PbMg2CdTeSSe2 (P1)

This crystal was derived from PbZn3S2Se2 (Cmm2; itself made from CdZn3Se4 by substitution) by replacing 50% of the S by Te in an ordered pattern, then replacing Zn by Cd, then replacing 66.7% of the Cd by Mg in an ordered pattern.

Method
We optimised the atoms and lattice with plane-wave r2SCAN in our DFT code. We then ran G0W0@r2SCAN (VASP) on the result. For comparison we relaxed it with PBEsol (our DFT code).

Computing times, on virtual CPUs of a shared AMD EPYC server
Method | k-points | One run
r2SCAN (our DFT code) | 4×4×4 | 1.7 min on 1 CPU
PBEsol (our DFT code) | 4×4×4 | 74 s on 1 CPU
r2SCAN+rVV10 (VASP) | 4×4×4 | not given
HSE06 (VASP) | 2×2×2 | not given
DD-r2SCANH+SOC (our DFT code) | 2×2×2 | 2.6 min on 2 CPUs
G0W0@r2SCAN (VASP) | 2×2×2 | not given
evGW0@PBEsol (VASP) | 2×2×2 | not given
One run is the wall time to compute the 8-atom cell from scratch, at fixed geometry with those k-points, plus any analysis of its bands, orbitals and charges, which differs between methods. One run of DD-r2SCANH+SOC (our DFT code) leaves out the run for its permittivity.

The G0W0@r2SCAN k-mesh misses a band edge, which was reached by a step of 0.10 eV along the r2SCAN bands. Spin-orbit coupling is left out of the properties listed below, though the crystal holds Pb and Te. The formation energy's elemental references include the S8 molecule.

Structure
The crystal is triclinic (P1). Its primitive cell in extended XYZ format, in Å:
8
Lattice="4.4818 -4.2429 -0.307 4.4473 4.2077 0.2859 -0.0163 0.3417 6.2971" pbc="T T T"
Te 4.477 2.224 1.646
S 4.405 -1.924 1.724
Mg 2.329 -1.998 3.022
Mg 4.455 -0.131 0.038
Cd 2.162 2.224 3.285
Se 6.445 0.043 4.688
Se 2.451 -0.037 4.693
Pb 4.479 -3.382 5.723

Stability
At 0 K, r2SCAN finds no imaginary vibration at the zone centre.

Properties
Band gap (eV): r2SCAN gives 1.93, G0W0@r2SCAN gives 2.73, PBEsol gives 1.51
Formation energy (eV/atom): r2SCAN gives −0.963, PBEsol gives −0.758
Volume per atom (Å³): r2SCAN gives 29.58, PBEsol gives 28.78
Mean static permittivity: r2SCAN gives 10.4, PBEsol gives 11.7
Bulk modulus (GPa): PBEsol gives 32

In r2SCAN the gap is indirect; the valence edge is mainly Se p and S p. The self-consistent evGW0@PBEsol in the program VASP gives a band gap of 2.62 eV.